Relaxed structures: ZrNbRu2

One point defect at a time was put into ZrNbRu2: Zr vacancy; Ru-on-Nb antisite; Zr-on-Ru antisite. The perfect cell has 32 atoms. Its lattice was held, and the atoms relaxed.

ZrNbRu2 (Fm-3m), relaxed in r2SCAN (VASP):
{"group": "Fm-3m", "cell": {"a": 6.413}, "sites": [["Nb", "4b", 0, 0, 0.5], ["Ru", "8c", 0.25, 0.25, 0.25], ["Zr", "4a", 0, 0, 0]]}

ZrNbRu2 (Fm-3m), relaxed in PBEsol (VASP):
{"group": "Fm-3m", "cell": {"a": 6.364}, "sites": [["Nb", "4b", 0, 0, 0.5], ["Ru", "8c", 0.25, 0.25, 0.25], ["Zr", "4a", 0, 0, 0]]}

A neutral Zr vacancy in ZrNbRu2 (Fm-3m), 32-atom cell, relaxed in r2SCAN (VASP):
{"group": "Fm-3m", "cell": {"a": 12.826}, "sites": [["Nb", "8c", 0.25, 0.25, 0.25], ["Nb", "24e", 0, 0, 0.2405], ["Ru", "32f", 0.1232, 0.1232, 0.1232], ["Ru", "32f", 0.1241, 0.1241, 0.3759], ["Zr", "4b", 0, 0, 0.5], ["Zr", "24d", 0, 0.25, 0.25]]}

A neutral Zr vacancy in ZrNbRu2 (Fm-3m), 32-atom cell, relaxed in PBEsol (VASP):
{"group": "Fm-3m", "cell": {"a": 12.727}, "sites": [["Nb", "8c", 0.25, 0.25, 0.25], ["Nb", "24e", 0, 0, 0.241], ["Ru", "32f", 0.1229, 0.1229, 0.1229], ["Ru", "32f", 0.124, 0.124, 0.376], ["Zr", "4b", 0, 0, 0.5], ["Zr", "24d", 0, 0.25, 0.25]]}

A neutral Ru-on-Nb antisite in ZrNbRu2 (Fm-3m), 32-atom cell, relaxed in r2SCAN (VASP):
{"group": "Fm-3m", "cell": {"a": 12.826}, "sites": [["Nb", "4a", 0, 0, 0], ["Nb", "24d", 0, 0.25, 0.25], ["Ru", "4b", 0, 0, 0.5], ["Ru", "32f", 0.1232, 0.1232, 0.1232], ["Ru", "32f", 0.1317, 0.1317, 0.3683], ["Zr", "8c", 0.25, 0.25, 0.25], ["Zr", "24e", 0, 0, 0.2646]]}

A neutral Ru-on-Nb antisite in ZrNbRu2 (Fm-3m), 32-atom cell, relaxed in PBEsol (VASP):
{"group": "Fm-3m", "cell": {"a": 12.727}, "sites": [["Nb", "4a", 0, 0, 0], ["Nb", "24d", 0, 0.25, 0.25], ["Ru", "4b", 0, 0, 0.5], ["Ru", "32f", 0.1232, 0.1232, 0.1232], ["Ru", "32f", 0.1315, 0.1315, 0.3685], ["Zr", "8c", 0.25, 0.25, 0.25], ["Zr", "24e", 0, 0, 0.264]]}

A neutral Zr-on-Ru antisite in ZrNbRu2 (Fm-3m), 32-atom cell, relaxed in r2SCAN (VASP):
{"group": "F-43m", "cell": {"a": 12.826}, "sites": [["Nb", "16e", 0.1241, 0.1241, 0.3759], ["Nb", "16e", 0.1257, 0.1257, 0.8743], ["Ru", "4b", 0, 0, 0.5], ["Ru", "4c", 0.25, 0.25, 0.25], ["Ru", "4d", 0.25, 0.25, 0.75], ["Ru", "24f", 0, 0, 0.2536], ["Ru", "24g", 0.0008, 0.25, 0.25], ["Zr", "4a", 0, 0, 0], ["Zr", "16e", 0.1256, 0.1256, 0.6256], ["Zr", "16e", 0.1262, 0.1262, 0.1262]]}

A neutral Zr-on-Ru antisite in ZrNbRu2 (Fm-3m), 32-atom cell, relaxed in PBEsol (VASP):
{"group": "F-43m", "cell": {"a": 12.727}, "sites": [["Nb", "16e", 0.1242, 0.1242, 0.3758], ["Nb", "16e", 0.1259, 0.1259, 0.8741], ["Ru", "4b", 0, 0, 0.5], ["Ru", "4c", 0.25, 0.25, 0.25], ["Ru", "4d", 0.25, 0.25, 0.75], ["Ru", "24f", 0, 0, 0.2534], ["Ru", "24g", 0.0008, 0.25, 0.25], ["Zr", "4a", 0, 0, 0], ["Zr", "16e", 0.1256, 0.1256, 0.6256], ["Zr", "16e", 0.1262, 0.1262, 0.1262]]}
